Relaxed structures: Hf3TiN4

In Hf3TiN4, every Hf atom was replaced by Cr or Zr. Each began in the structure of Hf3TiN4, and the atoms and the lattice relaxed within its symmetry.

Zr3TiN4 (Pm-3m), relaxed in PBE (GPAW):
{"group": "Pm-3m", "cell": {"a": 4.519}, "sites": [["N", "1a", 0, 0, 0], ["N", "3c", 0, 0.5, 0.5], ["Ti", "1b", 0.5, 0.5, 0.5], ["Zr", "3d", 0, 0, 0.5]]}
